Triclinic Ta5NbAs2P4 from first principles

This crystal was modelled from Nb3AsP2 (Fdd2; itself made from NbP by substitution) by replacing 83.3% of the Nb by Ta in an ordered pattern.

r2SCAN: meta-GGA DFT (our DFT code), gave the structure
PBEsol: plane-wave DFT (our DFT code), relaxed for itself
PET-MAD-S 1.6: machine-learned potential, relaxed for itself

Computing times, on virtual CPUs of a shared AMD EPYC server
Method | k-points | One run
r2SCAN (our DFT code) | 6×6×6 | 2.1 min on 2 CPUs
PBEsol (our DFT code) | 6×6×6 | 2.5 min on 1 CPU
HSE06 (VASP) | 3×3×3 | not given
PET-MAD-S 1.6 | n/a | under 1 s on 1 CPU
PBEsol+DMFT (w2dynamics) | 8×6×6 | not given
One run is the wall time to compute the 12-atom cell from scratch, at fixed geometry with those k-points, plus any analysis of its bands, orbitals and charges, which differs between methods. DMFT's k-points and times are for primitive cells, which can have fewer atoms, and one run covers its bands and all the iterations of its loop.

The formation energy's elemental references include orthorhombic P.

The crystal is triclinic (P1). Its primitive cell in extended XYZ format, in Å:
12
Lattice="-4.7626 -0.002 -0.0007 2.3821 0.0001 5.754 2.3843 7.1407 -0.0008" pbc="T T T"
P -0.017 2.361 0.959
P 1.175 1.21 3.838
P 1.212 5.932 3.839
P -2.354 4.776 0.968
As -0.001 7.139 0.972
As -1.191 3.569 3.845
Ta -2.414 2.406 1.9
Ta -1.219 1.163 4.776
Ta -0.005 0.002 1.954
Ta 0.041 4.73 1.903
Ta 1.188 3.569 4.827
Nb 3.607 5.976 4.783

Formation energy (eV/atom): r2SCAN gives −0.902, PBEsol gives −0.897, PET-MAD-S 1.6 gives −0.898
Volume per atom (Å³): r2SCAN gives 16.30, PBEsol gives 15.98, PET-MAD-S 1.6 gives 16.29
Bulk modulus (GPa): PBEsol gives 206, PET-MAD-S 1.6 gives 170
Shear modulus (GPa): PBEsol gives 117, PET-MAD-S 1.6 gives 102
Debye temperature from elasticity (K): PBEsol gives 428, PET-MAD-S 1.6 gives 402

It has no band gap in r2SCAN. Dynamical mean-field theory (PBEsol+DMFT in w2dynamics; U = 3 eV and J = 0.48 eV on Nb d; a static U of 2 eV on As p and 2 eV on P p) describes the paramagnet at 600 K. Such results depend on U and J, and some true Mott insulators stay metals. The paramagnet is a Fermi liquid. It has a mass enhancement of 1.0 and no large unscreened d moment.

At 0 K, r2SCAN finds no imaginary vibration at the zone centre.